Relaxed structures: Al4In4Sb5As3

The amount of Hg in Al4In4Sb5As3 was varied, by putting it in place of one In atom (site 1 of 4) in cells of 48 and 16 atoms. In each cell the atoms and the lattice relaxed.

Hg substituting for In (site 1 of 4) in Al4In4Sb5As3 (P3m1), 8.33% Hg, relaxed in PBE (VASP):
{"group": "P31m", "cell": {"a": 7.602, "c": 29.309}, "sites": [["Al", "1a", 0, 0, 0.1346], ["Al", "1a", 0, 0, 0.3683], ["Al", "2b", "1/3", "2/3", 0.1361], ["Al", "2b", "1/3", "2/3", 0.3682], ["Al", "3c", 0, 0.6669, 0.4922], ["Al", "3c", 0, 0.667, 0.2594], ["As", "1a", 0, 0, 0.283], ["As", "1a", 0, 0, 0.5159], ["As", "2b", "1/3", "2/3", 0.2829], ["As", "2b", "1/3", "2/3", 0.5155], ["As", "3c", 0, 0.666, 0.9124], ["Hg", "1a", 0, 0, 0.8849], ["In", "1a", 0, 0, 0.6073], ["In", "2b", "1/3", "2/3", 0.6068], ["In", "2b", "1/3", "2/3", 0.8848], ["In", "3c", 0, 0.6637, 0.0027], ["In", "3c", 0, 0.6702, 0.7455], ["Sb", "1a", 0, 0, 0.0426], ["Sb", "1a", 0, 0, 0.7867], ["Sb", "2b", "1/3", "2/3", 0.0443], ["Sb", "2b", "1/3", "2/3", 0.7853], ["Sb", "3c", 0, 0.6658, 0.6476], ["Sb", "3c", 0, 0.6667, 0.3998], ["Sb", "3c", 0, 0.6677, 0.1667]]}

Hg substituting for In (site 1 of 4) in Al4In4Sb5As3 (P3m1), 25% Hg, relaxed in PBE (VASP):
16
Lattice="4.3684 0 0 -2.1842 3.7832 0 0 0 29.5187" pbc="T T T"
As 0 2.522 2.572
Hg 2.184 1.261 3.288
Sb 2.184 1.261 6.281
In 0 2.522 7.568
Sb 0 2.522 10.432
In 2.184 1.261 11.654
As 2.184 1.261 14.33
Al 0 2.522 15.022
Sb 0 2.522 17.728
Al 2.184 1.261 18.663
As 2.184 1.261 21.163
Al 0 2.522 21.862
Sb 0 2.522 24.574
Al 2.184 1.261 25.501
Sb 2.184 1.261 28.19
In 0 2.522 29.461
